Ti6Zn2Al3In (I4mm)

This crystal was modelled from Ti3ZnAl2 (P4/mmm) by replacing 25% of the Al by In in an ordered pattern.

How was it computed?
Structure relaxed by r2SCAN in a DFT program. Relaxed separately: the hybrid HSE12s and PBEsol.

Computing times, on virtual CPUs of a shared AMD EPYC server
Method | k-points | One run
r2SCAN | 8×8×8 | 2.4 min on 1 CPU
PBEsol | 8×8×8 | 80 s on 1 CPU
r2SCAN+SOC | 8×8×8 | 2.1 min on 8 CPUs
HSE12s | 8×8×8 | 67 s on 16 CPUs
One run is the wall time to compute the 12-atom cell from scratch, at fixed geometry with those k-points, plus any analysis of its bands, orbitals and charges, which differs between methods.

HSE12s tends to make a metal's bands too wide and its moments too large, so a GGA is often nearer to measurement. HSE12s is a refit of the screened hybrid HSE06, with more exact exchange of half the range. The density of states is a broadened average over interpolated bands, and can be 20% or more from the value at the Fermi level itself. The k-mesh alone can make changes of about 3% in the density of states, so its trend here is hardly resolved.

Where are the atoms?
The crystal is tetragonal (I4mm). Its primitive cell in fractional coordinates:
a, b, c = 4.006, 4.006, 12.453 Å; α, β, γ = 99.26°, 99.26°, 90°
In 0.0845 0.5845 0.169
Al 0.5849 0.0849 0.1697
Al 0.4131 0.9131 0.8263
Al 0.9131 0.4131 0.8263
Ti 0.9946 0.9946 0.9892
Ti 0.4946 0.4946 0.9892
Ti 0.1741 0.1741 0.3481
Ti 0.6741 0.6741 0.3481
Ti 0.3317 0.3317 0.6634
Ti 0.8317 0.8317 0.6634
Zn 0.2517 0.7517 0.5034
Zn 0.7519 0.2519 0.5038

What does the calculation predict?
Property | r2SCAN | HSE12s | PBEsol
Formation energy (eV/atom) | −0.340 | n/a | −0.316
Volume per atom (Å³) | 16.22 | 16.33 | 15.87
Bulk modulus (GPa) | n/a | n/a | 119
Density of states within 0.4 eV of E_F (states/eV per atom) | 0.82 | 0.62 | 0.88

It has no band gap in r2SCAN, and the states at the Fermi level are mainly Ti d. It has none in HSE12s either.

What is known of its stability?
At 0 K, r2SCAN finds no imaginary vibration at the zone centre. Its r2SCAN energy of mixing from Ti3ZnAl2 and Ti3ZnIn2 in the P4/mmm structure is +3 meV/atom.